Relaxed structures: GaAl4P2Sb3

In GaAl4P2Sb3, one Sb atom in 9 (next to 2 Al and 2 Ga) was replaced by Ge, As or Se. All runs used one cell of 30 atoms, in which the atoms and the lattice relaxed.

GaAl4P2Sb3 (Cm), relaxed in r2SCAN (our DFT code):
{"group": "Cm", "cell": {"a": 7.202, "b": 20.792, "c": 4.155, "beta": 125.22}, "sites": [["Al", "4b", 0.0194, 0.1888, 0.0193], ["Al", "4b", 0.4694, 0.1, 0.9694], ["Ga", "2a", 0.0214, 0, 0.0215], ["P", "4b", 0.2525, 0.0952, 0.2526], ["Sb", "2a", 0.2501, 0.5, 0.2501], ["Sb", "4b", 0.2479, 0.2999, 0.2479]]}

GaAl4P2Sb3 (Cm), relaxed in PBEsol (our DFT code):
{"group": "Cm", "cell": {"a": 7.178, "b": 20.73, "c": 4.144, "beta": 125.24}, "sites": [["Al", "4b", 0.0308, 0.3999, 0.0308], ["Al", "4b", 0.4806, 0.3117, 0.9807], ["Ga", "2a", 0.4786, 0.5, 0.9786], ["P", "4b", 0.2468, 0.4052, 0.7467], ["Sb", "2a", 0.2497, 0, 0.7496], ["Sb", "4b", 0.2526, 0.2005, 0.7526]]}

GaAl4P2Sb3 (started in Cm), relaxed in HSE06 (our DFT code):
{"group": "Imm2", "cell": {"a": 4.153, "b": 20.778, "c": 5.881}, "sites": [["Al", "4d", 0, 0.1889, 0.9805], ["Al", "4d", 0, 0.3998, 0.0304], ["Ga", "2a", 0, 0, 0.9789], ["P", "4d", 0, 0.0953, 0.7474], ["Sb", "2b", 0, 0.5, 0.7509], ["Sb", "4d", 0, 0.2998, 0.7518]]}

GaAl4P2Sb3 (Cm), relaxed in LDA (CP2K):
{"group": "Cm", "cell": {"a": 7.119, "b": 20.561, "c": 4.112, "beta": 125.27}, "sites": [["Al", "4b", 0.0187, 0.1888, 0.0186], ["Al", "4b", 0.4701, 0.1001, 0.9701], ["Ga", "2a", 0.0208, 0, 0.0208], ["P", "4b", 0.253, 0.0951, 0.253], ["Sb", "2a", 0.2498, 0.5, 0.2498], ["Sb", "4b", 0.2479, 0.2996, 0.2479]]}

Ge substituting for Sb (next to 2 Al and 2 Ga) in GaAl4P2Sb3 (Cm), 1 in 9, relaxed in r2SCAN (our DFT code):
30
Lattice="-4.101 0 -5.9049 -8.1808 0 5.89 2.0505 10.3682 2.9524" pbc="T T T"
Sb -6.123 0 -4.444
Al -2.03 1.936 -2.856
Al -6.154 2.048 -2.767
P -8.203 1.95 -1.472
P -4.085 1.961 -1.515
Sb -4.097 6.225 -1.452
Ga -4.1 0 -0.153
Al -4.085 3.904 -0.154
Ga -12.117 0 -0.07
Al -8.196 3.911 -0.145
Ga -8.338 0 -0.048
Al 0.02 8.432 0.096
Al -4.104 8.32 0.185
P -2.034 8.407 1.438
Ge -10.238 0 1.496
Sb -6.168 0 1.471
Sb -10.241 4.126 1.504
Sb -6.139 4.146 1.489
Sb -2.046 4.143 1.5
P -6.152 8.418 1.48
Al -10.223 6.462 2.79
Al -6.146 6.458 2.808
Al -2.034 6.464 2.798
Al -6.139 2.063 3.135
P -8.188 1.946 4.408
Sb -4.089 6.222 4.441
Sb -8.191 6.243 4.456
Al -8.172 3.906 5.742
Al -4.089 8.305 6.087
P -6.137 8.422 7.361

Ge substituting for Sb (next to 2 Al and 2 Ga) in GaAl4P2Sb3 (Cm), 1 in 9, relaxed in PBEsol (our DFT code):
30
Lattice="-4.0861 0 -5.8891 -8.1489 0 5.8727 2.043 10.3406 2.9445" pbc="T T T"
Sb -6.098 0 -4.436
Al -2.023 1.933 -2.849
Al -6.131 2.045 -2.761
P -8.171 1.934 -1.471
P -4.067 1.949 -1.515
Sb -4.08 6.201 -1.444
Ga -4.085 0 -0.154
Al -4.069 3.884 -0.154
Ga -12.071 0 -0.076
Ga -8.307 0 -0.05
Al -8.167 3.89 -0.144
Al 0.02 8.408 0.095
Al -4.088 8.295 0.183
P -2.024 8.392 1.429
Ge -10.201 0 1.488
Sb -6.145 0 1.464
Sb -10.203 4.122 1.506
Sb -6.116 4.143 1.488
Sb -2.037 4.139 1.5
P -6.128 8.407 1.474
Al -10.182 6.456 2.781
Al -6.123 6.451 2.8
Al -2.026 6.457 2.791
Al -6.115 2.062 3.125
P -8.159 1.931 4.392
Sb -4.073 6.197 4.433
Sb -8.16 6.218 4.45
Al -8.139 3.885 5.725
Al -4.072 8.279 6.07
P -6.116 8.409 7.337

Ge substituting for Sb (next to 2 Al and 2 Ga) in GaAl4P2Sb3 (Cm), 1 in 9, relaxed in HSE06 (our DFT code):
30
Lattice="-4.0714 0 -5.9137 -8.1426 0 5.9133 2.0357 10.3889 2.9569" pbc="T T T"
Sb -6.079 0 -4.434
Al -2.02 1.951 -2.865
Al -6.117 2.056 -2.767
P -8.154 1.958 -1.467
P -4.057 1.97 -1.508
Sb -4.066 6.235 -1.443
Ga -4.077 0 -0.151
Al -4.063 3.912 -0.156
Ga -12.052 0 -0.068
Al -8.158 3.918 -0.145
Ga -8.297 0 -0.048
Al 0.016 8.438 0.092
Al -4.082 8.333 0.19
P -2.021 8.419 1.449
Ge -10.182 0 1.53
Sb -6.134 0 1.492
Sb -10.183 4.144 1.529
Sb -6.106 4.159 1.503
Sb -2.03 4.153 1.514
P -6.119 8.431 1.49
Al -10.17 6.478 2.798
Al -6.123 6.47 2.812
Al -2.028 6.477 2.801
Al -6.112 2.072 3.145
P -8.146 1.954 4.429
Sb -8.148 6.245 4.486
Sb -4.07 6.23 4.46
Al -8.135 3.911 5.755
Al -4.076 8.317 6.101
P -6.11 8.435 7.386

Ge substituting for Sb (next to 2 Al and 2 Ga) in GaAl4P2Sb3 (Cm), 1 in 9, relaxed in LDA (CP2K):
30
Lattice="-4.0561 0 -5.8334 -8.093 0 5.8199 2.028 10.2539 2.9167" pbc="T T T"
Sb -6.054 0 -4.391
Al -2.009 1.915 -2.827
Al -6.087 2.027 -2.738
P -8.114 1.924 -1.454
P -4.038 1.939 -1.499
Sb -4.05 6.153 -1.433
Ga -11.986 0 -0.067
Ga -4.057 0 -0.147
Al -8.109 3.866 -0.138
Al -4.04 3.861 -0.147
Ga -8.251 0 -0.044
Al 0.019 8.338 0.09
Al -4.059 8.227 0.178
P -2.01 8.315 1.418
Ge -10.129 0 1.479
Sb -6.104 0 1.454
Sb -10.13 4.084 1.49
Sb -6.073 4.105 1.472
Sb -2.022 4.101 1.483
P -6.086 8.33 1.462
Al -10.111 6.392 2.761
Al -6.081 6.388 2.779
Al -2.012 6.393 2.77
Al -6.074 2.043 3.092
P -8.101 1.921 4.355
Sb -4.045 6.149 4.388
Sb -8.102 6.17 4.407
Al -8.083 3.862 5.678
Al -4.046 8.211 6.009
P -6.073 8.333 7.271

As substituting for Sb (next to 2 Al and 2 Ga) in GaAl4P2Sb3 (Cm), 1 in 9, relaxed in r2SCAN (our DFT code):
30
Lattice="-4.1342 0 -5.8449 -8.2667 0 5.8436 2.0671 10.3538 2.9224" pbc="T T T"
Sb -6.19 0 -4.382
Al -2.054 1.95 -2.823
Al -6.216 2.053 -2.723
P -4.114 1.95 -1.51
P -8.289 1.951 -1.44
Sb -4.139 6.22 -1.438
Ga -4.136 0 -0.136
Al -8.267 3.919 -0.121
Al -4.118 3.896 -0.139
Ga -12.311 0 -0.045
Ga -8.355 0 -0.033
Al 0.013 8.404 0.099
Al -4.149 8.301 0.2
P -2.047 8.404 1.412
As -10.332 0 1.463
Sb -6.212 0 1.467
Sb -10.339 4.108 1.472
Sb -6.189 4.133 1.463
Sb -2.072 4.134 1.484
P -6.222 8.403 1.482
Al -10.347 6.44 2.792
Al -6.2 6.435 2.802
Al -2.051 6.458 2.784
Al -6.199 2.068 3.112
P -8.267 1.941 4.371
Sb -8.272 6.245 4.394
Sb -4.122 6.221 4.385
Al -8.28 3.914 5.714
Al -4.132 8.286 6.034
P -6.2 8.413 7.293

As substituting for Sb (next to 2 Al and 2 Ga) in GaAl4P2Sb3 (Cm), 1 in 9, relaxed in PBEsol (our DFT code):
30
Lattice="-4.1236 0 -5.8244 -8.2447 0 5.8227 2.0618 10.3262 2.9122" pbc="T T T"
Sb -6.175 0 -4.368
Al -2.047 1.946 -2.814
Al -6.201 2.05 -2.71
P -4.102 1.936 -1.511
P -8.267 1.936 -1.437
Sb -4.129 6.197 -1.428
Ga -4.126 0 -0.136
Al -8.246 3.901 -0.122
Al -4.105 3.874 -0.14
Ga -12.279 0 -0.044
Ga -8.333 0 -0.031
Al 0.015 8.38 0.098
Al -4.14 8.276 0.202
P -2.04 8.39 1.401
As -10.306 0 1.453
Sb -6.194 0 1.462
Sb -10.313 4.105 1.469
Sb -6.171 4.128 1.458
Sb -2.067 4.129 1.484
P -6.206 8.39 1.475
Al -10.322 6.433 2.781
Al -6.184 6.426 2.79
Al -2.043 6.452 2.772
Al -6.183 2.066 3.102
P -8.247 1.927 4.352
Sb -8.251 6.221 4.382
Sb -4.109 6.198 4.37
Al -8.26 3.893 5.693
Al -4.121 8.26 6.015
P -6.185 8.4 7.264

As substituting for Sb (next to 2 Al and 2 Ga) in GaAl4P2Sb3 (Cm), 1 in 9, relaxed in HSE06 (our DFT code):
30
Lattice="-4.1317 0 -5.8422 -8.2632 0 5.8421 2.0658 10.3472 2.9211" pbc="T T T"
Sb -6.187 0 -4.375
Al -2.053 1.954 -2.821
Al -6.212 2.055 -2.723
P -4.112 1.952 -1.509
P -8.284 1.952 -1.44
Sb -4.137 6.214 -1.439
Ga -4.134 0 -0.133
Al -8.264 3.918 -0.121
Al -4.116 3.895 -0.138
Ga -12.306 0 -0.043
Ga -8.35 0 -0.032
Al 0.013 8.393 0.1
Al -4.146 8.292 0.199
P -2.046 8.396 1.412
As -10.328 0 1.468
Sb -6.209 0 1.473
Sb -10.334 4.108 1.47
Sb -6.186 4.132 1.461
Sb -2.071 4.133 1.482
P -6.218 8.395 1.481
Al -10.343 6.434 2.791
Al -6.198 6.429 2.801
Al -2.051 6.452 2.783
Al -6.197 2.07 3.11
P -8.263 1.943 4.369
Sb -8.268 6.239 4.391
Sb -4.121 6.215 4.382
Al -8.277 3.913 5.712
Al -4.131 8.277 6.031
P -6.198 8.404 7.29

As substituting for Sb (next to 2 Al and 2 Ga) in GaAl4P2Sb3 (Cm), 1 in 9, relaxed in LDA (CP2K):
30
Lattice="-4.0923 0 -5.7772 -8.1822 0 5.7755 2.0461 10.2401 2.8886" pbc="T T T"
Sb -6.128 0 -4.33
Al -2.032 1.933 -2.792
Al -6.152 2.032 -2.695
P -4.072 1.927 -1.495
P -8.204 1.928 -1.427
Sb -4.097 6.147 -1.421
Ga -4.095 0 -0.13
Al -8.183 3.876 -0.117
Al -4.075 3.852 -0.133
Ga -12.188 0 -0.044
Ga -8.268 0 -0.034
Al 0.014 8.307 0.097
Al -4.106 8.208 0.194
As -10.227 0 1.445
Sb -6.126 4.092 1.444
P -2.026 8.313 1.394
Sb -6.15 0 1.452
Sb -10.233 4.068 1.454
Sb -2.05 4.093 1.468
P -6.158 8.312 1.461
Al -10.242 6.37 2.764
Al -6.137 6.365 2.772
Al -2.029 6.388 2.756
Al -6.137 2.048 3.071
P -8.183 1.919 4.318
Sb -4.08 6.148 4.333
Sb -8.187 6.172 4.343
Al -8.196 3.87 5.653
Al -4.091 8.192 5.96
P -6.137 8.321 7.207

Se substituting for Sb (next to 2 Al and 2 Ga) in GaAl4P2Sb3 (Cm), 1 in 9, relaxed in r2SCAN (our DFT code):
30
Lattice="-4.1348 0 -5.862 -8.3026 0 5.8853 2.0674 10.3082 2.931" pbc="T T T"
Sb -6.205 0 -4.367
Al -2.07 1.956 -2.746
Al -6.218 2.064 -2.71
P -4.131 1.938 -1.496
P -8.303 1.96 -1.455
Sb -4.145 6.191 -1.452
Ga -8.278 0 -0.127
Ga -4.156 0 -0.12
Al -8.286 3.902 -0.1
Al -4.135 3.887 -0.132
Al -4.151 8.244 0.221
Al -0.003 8.352 0.185
P -2.063 8.37 1.435
Se -10.363 0 1.508
Sb -6.233 0 1.504
Sb -10.364 4.048 1.494
Sb -6.206 4.118 1.481
Sb -2.078 4.117 1.479
P -6.236 8.349 1.476
Al -10.384 6.379 2.823
Al -6.218 6.407 2.831
Al -2.068 6.421 2.799
Al -6.225 2.074 3.147
P -8.291 1.958 4.398
Sb -4.138 6.19 4.412
Sb -8.297 6.26 4.425
Ga -8.336 0 5.746
Al -8.317 3.929 5.754
Al -4.158 8.234 6.078
P -6.224 8.35 7.329

Se substituting for Sb (next to 2 Al and 2 Ga) in GaAl4P2Sb3 (Cm), 1 in 9, relaxed in PBEsol (our DFT code):
30
Lattice="-4.1226 0 -5.8409 -8.2746 0 5.8617 2.0613 10.2801 2.9204" pbc="T T T"
Sb -6.187 0 -4.35
Al -2.062 1.956 -2.74
Al -6.203 2.06 -2.695
P -4.117 1.922 -1.497
P -8.28 1.945 -1.449
Sb -4.133 6.17 -1.44
Ga -8.255 0 -0.113
Ga -4.141 0 -0.119
Al -8.258 3.885 -0.105
Al -4.117 3.865 -0.137
Al -4.142 8.22 0.226
Al -0.001 8.324 0.181
P -2.056 8.358 1.423
Se -10.327 0 1.488
Sb -6.208 0 1.501
Sb -10.333 4.044 1.484
Sb -6.182 4.112 1.472
Sb -2.072 4.111 1.48
P -6.219 8.336 1.471
Al -10.356 6.369 2.805
Al -6.196 6.395 2.815
Al -2.056 6.415 2.783
Al -6.205 2.074 3.137
P -8.266 1.943 4.378
Sb -8.272 6.236 4.405
Sb -4.121 6.169 4.393
Ga -8.296 0 5.736
Al -8.295 3.911 5.726
Al -4.144 8.206 6.058
P -6.204 8.337 7.298

Se substituting for Sb (next to 2 Al and 2 Ga) in GaAl4P2Sb3 (Cm), 1 in 9, relaxed in HSE06 (our DFT code):
30
Lattice="-4.1484 0 -5.8582 -8.3021 0 5.8618 2.0742 10.3146 2.9291" pbc="T T T"
Sb -6.215 0 -4.368
Al -2.072 1.952 -2.739
Al -6.228 2.069 -2.72
P -4.144 1.941 -1.501
P -8.315 1.964 -1.465
Sb -4.156 6.195 -1.463
Ga -8.292 0 -0.13
Ga -4.157 0 -0.121
Al -8.295 3.906 -0.113
Al -4.143 3.893 -0.143
Al -4.154 8.245 0.209
Al 0.002 8.362 0.19
P -2.07 8.373 1.428
Se -10.375 0 1.493
Sb -6.245 0 1.499
Sb -10.376 4.046 1.478
Sb -6.213 4.122 1.465
Sb -2.082 4.12 1.466
P -6.241 8.35 1.464
Al -10.385 6.377 2.803
Al -6.221 6.408 2.816
Al -2.068 6.422 2.786
Al -6.223 2.08 3.13
P -8.289 1.968 4.377
Sb -4.139 6.192 4.394
Sb -8.302 6.268 4.407
Ga -8.322 0 5.724
Al -8.311 3.937 5.732
Al -4.149 8.234 6.059
P -6.215 8.347 7.307

Se substituting for Sb (next to 2 Al and 2 Ga) in GaAl4P2Sb3 (Cm), 1 in 9, relaxed in LDA (CP2K):
30
Lattice="-4.0918 0 -5.7894 -8.2196 0 5.8149 2.0459 10.193 2.8947" pbc="T T T"
Sb -6.143 0 -4.309
Al -2.048 1.937 -2.717
Al -6.158 2.042 -2.677
P -4.089 1.914 -1.48
P -8.22 1.937 -1.436
Sb -4.103 6.119 -1.432
Ga -8.2 0 -0.111
Ga -4.116 0 -0.112
Al -4.092 3.842 -0.128
Al -8.201 3.859 -0.095
Al -4.112 8.151 0.218
Al -0.002 8.256 0.178
P -2.043 8.279 1.414
Se -10.256 0 1.475
Sb -6.169 0 1.492
Sb -10.26 4.008 1.475
Sb -6.141 4.075 1.461
Sb -2.057 4.074 1.463
P -6.174 8.256 1.458
Al -10.283 6.308 2.794
Al -6.155 6.334 2.8
Al -2.046 6.351 2.767
Al -6.163 2.054 3.106
P -8.207 1.934 4.344
Sb -4.095 6.118 4.356
Sb -8.214 6.185 4.37
Ga -8.244 0 5.692
Al -8.237 3.885 5.689
Al -4.117 8.139 6.001
P -6.161 8.259 7.238
